Relaxed structures: TiNiGe2Si2

Hydrostatic pressure was applied to TiNiGe2Si2. The atoms and the lattice relaxed at each pressure.

TiNiGe2Si2 (C2), unstable to distortion according to a learned potential, relaxed in PBEsol (VASP):
{"group": "C2", "cell": {"a": 4.839, "b": 8.049, "c": 4.963, "beta": 118.97}, "sites": [["Ge", "2a", 0, 0.1704, 0], ["Ge", "2b", 0, 0.5709, 0.5], ["Ni", "2b", 0, 0.2528, 0.5], ["Si", "2a", 0, 0.8335, 0], ["Si", "2b", 0, 0.9228, 0.5], ["Ti", "2a", 0, 0.4997, 0]]}

TiNiGe2Si2 (C2), unstable to distortion according to a learned potential, relaxed in r2SCAN (GPAW):
{"group": "C2", "cell": {"a": 4.892, "b": 8.138, "c": 4.952, "beta": 119.48}, "sites": [["Ge", "2a", 0, 0.1714, 0], ["Ge", "2b", 0, 0.5681, 0.5], ["Ni", "2b", 0, 0.2533, 0.5], ["Si", "2a", 0, 0.833, 0], ["Si", "2b", 0, 0.924, 0.5], ["Ti", "2a", 0, 0.5, 0]]}

TiNiGe2Si2 (C2), unstable to distortion according to a learned potential, relaxed in LDA (CP2K):
{"group": "C2", "cell": {"a": 4.887, "b": 8.031, "c": 4.877, "beta": 120.02}, "sites": [["Ge", "2a", 0, 0.1731, 0], ["Ge", "2b", 0, 0.5642, 0.5], ["Ni", "2b", 0, 0.2505, 0.5], ["Si", "2a", 0, 0.8315, 0], ["Si", "2b", 0, 0.9299, 0.5], ["Ti", "2a", 0, 0.5008, 0]]}

TiNiGe2Si2 (C2), at 5 GPa, relaxed in PBEsol (VASP):
{"group": "C2", "cell": {"a": 4.746, "b": 7.935, "c": 4.92, "beta": 118.41}, "sites": [["Ge", "2a", 0, 0.1693, 0], ["Ge", "2b", 0, 0.5739, 0.5], ["Ni", "2b", 0, 0.2534, 0.5], ["Si", "2a", 0, 0.834, 0], ["Si", "2b", 0, 0.9203, 0.5], ["Ti", "2a", 0, 0.4992, 0]]}

TiNiGe2Si2 (C2), at 5 GPa, relaxed in r2SCAN (GPAW):
{"group": "C2", "cell": {"a": 4.76, "b": 8.001, "c": 4.921, "beta": 118.43}, "sites": [["Ge", "2a", 0, 0.1694, 0], ["Ge", "2b", 0, 0.5739, 0.5], ["Ni", "2b", 0, 0.2547, 0.5], ["Si", "2a", 0, 0.834, 0], ["Si", "2b", 0, 0.9188, 0.5], ["Ti", "2a", 0, 0.4992, 0]]}

TiNiGe2Si2 (C2), at 5 GPa, relaxed in LDA (CP2K):
{"group": "C2", "cell": {"a": 4.751, "b": 7.91, "c": 4.845, "beta": 119.03}, "sites": [["Ge", "2a", 0, 0.1708, 0], ["Ge", "2b", 0, 0.57, 0.5], ["Ni", "2b", 0, 0.2527, 0.5], ["Si", "2a", 0, 0.8329, 0], ["Si", "2b", 0, 0.9237, 0.5], ["Ti", "2a", 0, 0.4999, 0]]}

TiNiGe2Si2 (C2), at 10 GPa, relaxed in PBEsol (VASP):
{"group": "C2", "cell": {"a": 4.683, "b": 7.844, "c": 4.878, "beta": 118.19}, "sites": [["Ge", "2a", 0, 0.1689, 0], ["Ge", "2b", 0, 0.575, 0.5], ["Ni", "2b", 0, 0.2532, 0.5], ["Si", "2a", 0, 0.8342, 0], ["Si", "2b", 0, 0.9194, 0.5], ["Ti", "2a", 0, 0.4992, 0]]}

TiNiGe2Si2 (C2), at 10 GPa, relaxed in r2SCAN (GPAW):
{"group": "C2", "cell": {"a": 4.696, "b": 7.9, "c": 4.883, "beta": 118.18}, "sites": [["Ge", "2a", 0, 0.169, 0], ["Ge", "2b", 0, 0.5753, 0.5], ["Ni", "2b", 0, 0.2541, 0.5], ["Si", "2a", 0, 0.8343, 0], ["Si", "2b", 0, 0.918, 0.5], ["Ti", "2a", 0, 0.4992, 0]]}

TiNiGe2Si2 (C2), at 10 GPa, relaxed in LDA (CP2K):
{"group": "C2", "cell": {"a": 4.669, "b": 7.815, "c": 4.811, "beta": 118.56}, "sites": [["Ge", "2a", 0, 0.1697, 0], ["Ge", "2b", 0, 0.5727, 0.5], ["Ni", "2b", 0, 0.2533, 0.5], ["Si", "2a", 0, 0.8335, 0], ["Si", "2b", 0, 0.9212, 0.5], ["Ti", "2a", 0, 0.4996, 0]]}

TiNiGe2Si2 (C2), at 20 GPa, relaxed in PBEsol (VASP):
{"group": "C2", "cell": {"a": 4.589, "b": 7.7, "c": 4.805, "beta": 117.97}, "sites": [["Ge", "2a", 0, 0.1686, 0], ["Ge", "2b", 0, 0.5762, 0.5], ["Ni", "2b", 0, 0.2528, 0.5], ["Si", "2a", 0, 0.8345, 0], ["Si", "2b", 0, 0.9186, 0.5], ["Ti", "2a", 0, 0.4993, 0]]}

TiNiGe2Si2 (C2), at 20 GPa, relaxed in r2SCAN (GPAW):
{"group": "C2", "cell": {"a": 4.603, "b": 7.747, "c": 4.813, "beta": 117.98}, "sites": [["Ge", "2a", 0, 0.1688, 0], ["Ge", "2b", 0, 0.5764, 0.5], ["Ni", "2b", 0, 0.2533, 0.5], ["Si", "2a", 0, 0.8347, 0], ["Si", "2b", 0, 0.9174, 0.5], ["Ti", "2a", 0, 0.4994, 0]]}

TiNiGe2Si2 (C2), at 20 GPa, relaxed in LDA (CP2K):
{"group": "C2", "cell": {"a": 4.563, "b": 7.666, "c": 4.746, "beta": 118.18}, "sites": [["Ge", "2a", 0, 0.1689, 0], ["Ge", "2b", 0, 0.5749, 0.5], ["Ni", "2b", 0, 0.2532, 0.5], ["Si", "2a", 0, 0.834, 0], ["Si", "2b", 0, 0.9195, 0.5], ["Ti", "2a", 0, 0.4995, 0]]}
